Relaxed structures: Sc2InAl2N5

One point defect at a time was put into Sc2InAl2N5: Sc-on-Al antisite (site 2 of 2); N-on-Sc antisite (site 1 of 2); Sc-on-In antisite. The perfect cell has 40 atoms. Its lattice was held, and the atoms relaxed.

Sc2InAl2N5 (R3m), relaxed in PBE (VASP):
{"group": "R3m", "cell": {"a": 3.113, "c": 37.917}, "sites": [["Al", "3a", 0, 0, 0.0014], ["Al", "3a", 0, 0, 0.7976], ["In", "3a", 0, 0, 0.1987], ["N", "3a", 0, 0, 0.1009], ["N", "3a", 0, 0, 0.3047], ["N", "3a", 0, 0, 0.4933], ["N", "3a", 0, 0, 0.6979], ["N", "3a", 0, 0, 0.9027], ["Sc", "3a", 0, 0, 0.3995], ["Sc", "3a", 0, 0, 0.6033]]}

A neutral Sc-on-Al antisite (site 2 of 2) in Sc2InAl2N5 (R3m), 40-atom cell, relaxed in PBE (VASP):
{"group": "R3m", "cell": {"a": 6.226, "c": 37.917}, "sites": [["Al", "3a", 0, 0, 0.0012], ["Al", "9b", 0, 0.5, 0.7973], ["Al", "9b", 0.1668, 0.3336, 0.3344], ["In", "3a", 0, 0, 0.1995], ["In", "9b", 0.0017, 0.5008, 0.1993], ["N", "3a", 0, 0, 0.1009], ["N", "3a", 0, 0, 0.3046], ["N", "3a", 0, 0, 0.4932], ["N", "3a", 0, 0, 0.6976], ["N", "3a", 0, 0, 0.9028], ["N", "9b", 0.0015, 0.5007, 0.6973], ["N", "9b", 0.008, 0.504, 0.0997], ["N", "9b", 0.1667, 0.3334, 0.638], ["N", "9b", 0.1673, 0.3346, 0.2365], ["N", "9b", 0.1734, 0.3468, 0.8283], ["Sc", "3a", 0, 0, 0.3984], ["Sc", "3a", 0, 0, 0.6036], ["Sc", "3a", 0, 0, 0.799], ["Sc", "9b", 0, 0.5, 0.6034], ["Sc", "9b", 0.1671, 0.3342, 0.7322]]}

A neutral N-on-Sc antisite (site 1 of 2) in Sc2InAl2N5 (R3m), 40-atom cell, relaxed in PBE (VASP):
{"group": "R3m", "cell": {"a": 6.226, "c": 37.917}, "sites": [["Al", "3a", 0, 0, 0.2957], ["Al", "3a", 0, 0, 0.5018], ["Al", "9b", 0.0036, 0.5018, 0.2958], ["Al", "9b", 0.175, 0.35, 0.833], ["In", "3a", 0, 0, 0.6978], ["In", "9b", 0.1714, 0.3429, 0.0302], ["N", "3a", 0, 0, 0.0814], ["N", "3a", 0, 0, 0.1978], ["N", "3a", 0, 0, 0.401], ["N", "3a", 0, 0, 0.601], ["N", "3a", 0, 0, 0.8035], ["N", "3a", 0, 0, 0.9962], ["N", "9b", 0.0001, 0.5001, 0.9928], ["N", "9b", 0.0014, 0.5007, 0.602], ["N", "9b", 0.1674, 0.3348, 0.5328], ["N", "9b", 0.1755, 0.3511, 0.1408], ["N", "9b", 0.209, 0.4181, 0.7439], ["Sc", "3a", 0, 0, 0.8976], ["Sc", "9b", 0.006, 0.503, 0.1058], ["Sc", "9b", 0.1675, 0.335, 0.2316]]}

A neutral Sc-on-In antisite in Sc2InAl2N5 (R3m), 40-atom cell, relaxed in PBE (VASP):
{"group": "R3m", "cell": {"a": 6.226, "c": 37.917}, "sites": [["Al", "3a", 0, 0, 0.0014], ["Al", "3a", 0, 0, 0.7981], ["Al", "9b", 0.0003, 0.5002, 0.0014], ["Al", "9b", 0.0004, 0.5002, 0.7978], ["In", "9b", 0.1668, 0.3337, 0.5321], ["N", "3a", 0, 0, 0.1011], ["N", "3a", 0, 0, 0.3048], ["N", "3a", 0, 0, 0.4933], ["N", "3a", 0, 0, 0.6979], ["N", "3a", 0, 0, 0.903], ["N", "9b", 0.0001, 0.5001, 0.101], ["N", "9b", 0.0004, 0.5002, 0.6978], ["N", "9b", 0.0012, 0.5006, 0.3044], ["N", "9b", 0.0086, 0.5043, 0.9019], ["N", "9b", 0.1679, 0.3358, 0.8272], ["Sc", "3a", 0, 0, 0.1985], ["Sc", "3a", 0, 0, 0.3997], ["Sc", "3a", 0, 0, 0.6032], ["Sc", "9b", 0.0003, 0.5001, 0.3996], ["Sc", "9b", 0.167, 0.3339, 0.9364]]}
